BaNi2B2O6 (I4/mcm)

The starting structure is that of SrCu2B2O6 (I4/mcm), with Cu replaced by Ni, and Sr replaced by Ba.

Method
VASP relaxed the atoms and the lattice in PBE+U, with PBE PAW potentials (B, O, Ni_pv, Ba_sv_GW), a 520 eV cutoff, Gaussian smearing of 0.05 eV, U = 6.2 eV on Ni d and 4×4×4 k-points along the computed cell's own vectors. r2SCAN was run once at that geometry, with no U, from the same starting spins. The spins are collinear and spin–orbit coupling is left out, so no moment has an orbital part. An atom's moment is the part within a sphere round it, so the atoms' moments needn't add up to the cell's. In a test, such moments on V to Ni lay typically 0.2 to 0.4 μB from measured ordered moments. In a test, a search of spin orders like the one below ended with antiparallel spins for three in four known antiferromagnets, and with parallel ones for seven in eight ferromagnets.

Computing times, on virtual CPUs of a shared Intel Xeon server
Method | k-points | Work | Runs | Total CPU time
PBE+U (VASP) | 4×4×4 | 1 cell of 22 atoms, relaxed | 8 | 3 h
r2SCAN (VASP) | 4×4×4 | 1 cell of 22 atoms, fixed geometry | 1 | 1.9 h
A total includes any relaxation, mostly from another method's geometry, and further runs for band edges, spin states, other properties or references, whose cells and meshes can differ.

The PBE+U formation energy is against the pure elements, each relaxed by the same method but with no U on Ni. It includes the fitted corrections of Wang et al. (2021) that the Materials Project uses: −0.687 eV for each O and −2.541 eV for each Ni. In a test on known compounds, such values lay typically 0.05 eV per atom from measured enthalpies, and over 0.18 in one case of ten. It doesn't show whether the crystal is stable against other compounds.

Results
Property | Method and value
Net spin moment of the 22-atom cell | PBE+U gives 0.00 μB, r2SCAN gives 0.00 μB
Formation energy | PBE+U gives −2.303 eV/atom
Volume | PBE+U gives 14.12 Å³ per atom

In PBE+U the state given has antiparallel spins that cancel, and a gap at the computed k-points. Its spins started with sizes of 3 μB on Ni. The crystal was first relaxed from a start with parallel spins, and two other patterns of signs were then tried at that geometry. The lower lay 4 meV per atom of Ni below the first state, so it was relaxed in its turn and is the one given. The first had parallel spins, with a net moment of 8.00 μB for this cell. So small a difference leaves the true order open. The relaxation kept the symmetry of the atoms and their starting spins. Any distortions of under 0.02 Å were then averaged out.

Structure
The crystal is tetragonal (I4/mcm). Its 22-atom cell in POSCAR format:
BaNi2B2O6
1.0
-4.6173 4.6173 3.6416
4.6173 -4.6173 3.6416
4.6173 4.6173 -3.6416
B O Ni Ba
4 12 4 2
Direct
0.2943 0.2057 0.5
0.2057 0.7057 0.9113
0.7943 0.2943 0.0887
0.7057 0.7943 0.5
0.8529 0.8255 0.6784
0.3529 0.6745 0.0275
0.0996 0.5996 0.6991
0.1745 0.8529 0.0275
0.5996 0.9004 0.5
0.3255 0.3529 0.6784
0.6471 0.3255 0.9725
0.8255 0.1471 0.9725
0.1471 0.1745 0.3216
0.6745 0.6471 0.3216
0.4004 0.0996 0.5
0.9004 0.4004 0.3009
0.1132 0.3868 0.5
0.8868 0.6132 0.5
0.3868 0.8868 0.2736
0.6132 0.1132 0.7264
0.25 0.25 0
0.75 0.75 0

Spin moments in μB, in the same order of atoms:
PBE+U: 0.00 0.00 0.00 0.00 −0.06 0.06 0.00 0.06 0.00 0.06 −0.06 −0.06 0.06 −0.06 0.00 0.00 1.76 −1.76 1.76 −1.76 0.00 0.00
r2SCAN: 0.00 0.00 0.00 0.00 −0.10 0.10 0.04 0.07 −0.04 0.07 −0.10 −0.07 0.10 −0.07 0.04 −0.04 1.67 −1.67 1.67 −1.67 0.00 0.00